Trigonal YZnFeO6 from first principles

This crystal was derived from YMn2O6 (P-31m) by replacing Mn by Zn, then replacing 50% of the Zn by Fe in an ordered pattern. Under r2SCAN, the cell relaxed in another spin state than its last run found. The relaxed state has a net moment of 1.0 μB per cell, against 2.7, and lies 0.180 eV per cell lower. The last r2SCAN run on this cell left a force of 0.10 eV/Å, so it isn't at rest in the electronic state that this run found.

How was it computed?
Structure relaxed by r2SCAN in the program VASP. Relaxed separately: PBEsol (VASP) and the machine-learned potential SevenNet-l3i5.

Computing times, on virtual CPUs of a shared Intel Xeon server
Method | k-points | One run
r2SCAN (VASP) | 7×7×6 | not given
r2SCAN (GPAW) | 7×7×6 | 3.2 min on 8 CPUs
PBEsol (VASP) | 7×7×6 | not given
r2SCAN-L (VASP) | 7×7×6 | not given
SevenNet-l3i5 | n/a | under 1 s on 1 CPU
PBEsol+DMFT (w2dynamics) | 10×10×10 | not given
One run is the wall time to compute the 9-atom cell from scratch, at fixed geometry with those k-points, plus any analysis of its bands, orbitals and charges, which differs between methods. DMFT's k-points and times are for primitive cells, which can have fewer atoms, and one run covers its bands and all the iterations of its loop.

r2SCAN tends to overstate a metal's moments. r2SCAN often misses the gap of magnetic compounds like this one. The density of states is a broadened average over interpolated bands, and can be 20% or more from the value at the Fermi level itself. The spins were started parallel, and another order may lie lower.

Where are the atoms?
The crystal is trigonal, P312 (No. 149), with a = 5.006 Å, c = 4.788 Å. Its sites are O 6l (0.0222, 0.3802, 0.280); Fe 1d (1/3, 2/3, 1/2); Zn 1f (2/3, 1/3, 1/2); Y 1a (0, 0, 0).

What does the calculation predict?
Formation energy (eV/atom): r2SCAN gives −1.674, PBEsol gives −1.569
Spin moment per atom (μB): r2SCAN gives 0.30, PBEsol gives 0.27
Volume per atom (Å³): r2SCAN gives 11.54, PBEsol gives 11.40, SevenNet-l3i5 gives 11.88
Bulk modulus (GPa): SevenNet-l3i5 gives 109
Density of states within 0.4 eV of E_F (states/eV per atom): r2SCAN gives 0.72, PBEsol gives 0.82

It has no band gap in r2SCAN, and the states at the Fermi level are mainly O p. In GPAW, r2SCAN converged to another spin state. With 9×9×8 k-points in place of 7×7×6, r2SCAN converged to another spin state. The hybrid HSE06 in the program VASP has no result, as it failed a test of convergence. Dynamical mean-field theory (PBEsol+DMFT in w2dynamics; U = 7.2 eV and J = 0.82 eV on Fe d; a static U of 8 eV on O p) describes the paramagnet at 600 K. Such results depend on U and J, and some true Mott insulators stay metals. The paramagnet is a metal whose carriers scatter off the localised d electrons of Fe, so no mass enhancement is given. It has unscreened d moments of up to 2.5 μB.

What is known of its stability?
At 0 K, SevenNet-l3i5 finds no imaginary vibration in a supercell of 72 atoms.